Relaxed structures: Ca2SCl2

In Ca2SCl2, one S atom in 7 was replaced by O or Se. All runs used one cell of 35 atoms, in which the atoms and the lattice relaxed.

Ca2SCl2 (R-3m), relaxed in vdW-DF-cx (SIESTA):
{"group": "R-3m", "cell": {"a": 4.041, "c": 27.101}, "sites": [["Ca", "6c", 0, 0, 0.3938], ["Cl", "6c", 0, 0, 0.2206], ["S", "3a", 0, 0, 0]]}

O substituting for S in Ca2SCl2 (R-3m), 1 in 7, relaxed in r2SCAN+D3(BJ) (VASP):
{"group": "R-3", "cell": {"a": 10.569, "c": 27.008}, "sites": [["Ca", "6c", 0, 0, 0.3956], ["Ca", "18f", 0.0441, 0.8215, 0.0553], ["Ca", "18f", 0.0521, 0.8116, 0.2715], ["Cl", "6c", 0, 0, 0.2192], ["Cl", "18f", 0.0354, 0.7963, 0.4452], ["Cl", "18f", 0.0465, 0.8119, 0.888], ["O", "3a", 0, 0, 0], ["S", "18f", 0.0494, 0.8105, 0.6667]]}

O substituting for S in Ca2SCl2 (R-3m), 1 in 7, relaxed in rev-vdW-DF2 (VASP):
{"group": "R-3", "cell": {"a": 10.562, "c": 27.063}, "sites": [["Ca", "6c", 0, 0, 0.3955], ["Ca", "18f", 0.0441, 0.2227, 0.0552], ["Ca", "18f", 0.0521, 0.2405, 0.2717], ["Cl", "6c", 0, 0, 0.2192], ["Cl", "18f", 0.0355, 0.2391, 0.4452], ["Cl", "18f", 0.0465, 0.2348, 0.8881], ["O", "3a", 0, 0, 0], ["S", "18f", 0.0494, 0.2388, 0.6667]]}

O substituting for S in Ca2SCl2 (R-3m), 1 in 7, relaxed in vdW-DF-cx (SIESTA):
{"group": "R-3", "cell": {"a": 10.562, "c": 27.036}, "sites": [["Ca", "6c", 0, 0, 0.3958], ["Ca", "18f", 0.0439, 0.8218, 0.0549], ["Ca", "18f", 0.0522, 0.8116, 0.2715], ["Cl", "6c", 0, 0, 0.2191], ["Cl", "18f", 0.0345, 0.7952, 0.4453], ["Cl", "18f", 0.0464, 0.8121, 0.888], ["O", "3a", 0, 0, 0], ["S", "18f", 0.0492, 0.8109, 0.6667]]}

Se substituting for S in Ca2SCl2 (R-3m), 1 in 7, relaxed in r2SCAN+D3(BJ) (VASP):
{"group": "R-3", "cell": {"a": 10.731, "c": 27.112}, "sites": [["Ca", "6c", 0, 0, 0.3934], ["Ca", "18f", 0.0464, 0.8089, 0.2731], ["Ca", "18f", 0.0486, 0.8064, 0.0622], ["Cl", "6c", 0, 0, 0.2211], ["Cl", "18f", 0.048, 0.8088, 0.8871], ["Cl", "18f", 0.0512, 0.8135, 0.4462], ["S", "18f", 0.0472, 0.8092, 0.6667], ["Se", "3a", 0, 0, 0]]}

Se substituting for S in Ca2SCl2 (R-3m), 1 in 7, relaxed in rev-vdW-DF2 (VASP):
{"group": "R-3", "cell": {"a": 10.721, "c": 27.169}, "sites": [["Ca", "6c", 0, 0, 0.3932], ["Ca", "18f", 0.0463, 0.8088, 0.2733], ["Ca", "18f", 0.0486, 0.8063, 0.062], ["Cl", "6c", 0, 0, 0.2212], ["Cl", "18f", 0.048, 0.8089, 0.8871], ["Cl", "18f", 0.0513, 0.8136, 0.4461], ["S", "18f", 0.0472, 0.8092, 0.6667], ["Se", "3a", 0, 0, 0]]}

Se substituting for S in Ca2SCl2 (R-3m), 1 in 7, relaxed in vdW-DF-cx (SIESTA):
{"group": "R-3", "cell": {"a": 10.728, "c": 27.126}, "sites": [["Ca", "6c", 0, 0, 0.3932], ["Ca", "18f", 0.0463, 0.8089, 0.2733], ["Ca", "18f", 0.0486, 0.8063, 0.0622], ["Cl", "6c", 0, 0, 0.2211], ["Cl", "18f", 0.048, 0.8086, 0.887], ["Cl", "18f", 0.0514, 0.8138, 0.4462], ["S", "18f", 0.0472, 0.8091, 0.6667], ["Se", "3a", 0, 0, 0]]}
